Relaxed structures: Sc3NiAl3Si2

In Sc3NiAl3Si2, every Ni atom was replaced by Cu, Rh or Pd. Each began in the structure of Sc3NiAl3Si2, and the atoms and the lattice relaxed within its symmetry.

Sc3NiAl3Si2 (P-62m), relaxed in vdW-DF2 (VASP):
{"group": "P-62m", "cell": {"a": 6.663, "c": 4.025}, "sites": [["Al", "3g", 0, 0.2385, 0.5], ["Ni", "1a", 0, 0, 0], ["Sc", "3f", 0, 0.5909, 0], ["Si", "2d", "1/3", "2/3", 0.5]]}

Sc3CuAl3Si2 (P-62m), relaxed in PBEsol (our DFT code):
{"group": "P-62m", "cell": {"a": 6.604, "c": 3.917}, "sites": [["Al", "3g", 0, 0.2419, 0.5], ["Cu", "1a", 0, 0, 0], ["Sc", "3f", 0, 0.5908, 0], ["Si", "2d", "1/3", "2/3", 0.5]]}

Sc3CuAl3Si2 (P-62m), relaxed in vdW-DF2 (VASP):
{"group": "P-62m", "cell": {"a": 6.744, "c": 4.016}, "sites": [["Al", "3g", 0, 0.2429, 0.5], ["Cu", "1a", 0, 0, 0], ["Sc", "3f", 0, 0.5925, 0], ["Si", "2d", "1/3", "2/3", 0.5]]}

Sc3RhAl3Si2 (P-62m), relaxed in vdW-DF2 (VASP):
{"group": "P-62m", "cell": {"a": 6.692, "c": 4.126}, "sites": [["Al", "3g", 0, 0.2421, 0.5], ["Rh", "1a", 0, 0, 0], ["Sc", "3f", 0, 0.5803, 0], ["Si", "2d", "1/3", "2/3", 0.5]]}

Sc3PdAl3Si2 (P-62m), relaxed in vdW-DF2 (VASP):
{"group": "P-62m", "cell": {"a": 6.708, "c": 4.138}, "sites": [["Al", "3g", 0, 0.2457, 0.5], ["Pd", "1a", 0, 0, 0], ["Sc", "3f", 0, 0.5776, 0], ["Si", "2d", "1/3", "2/3", 0.5]]}
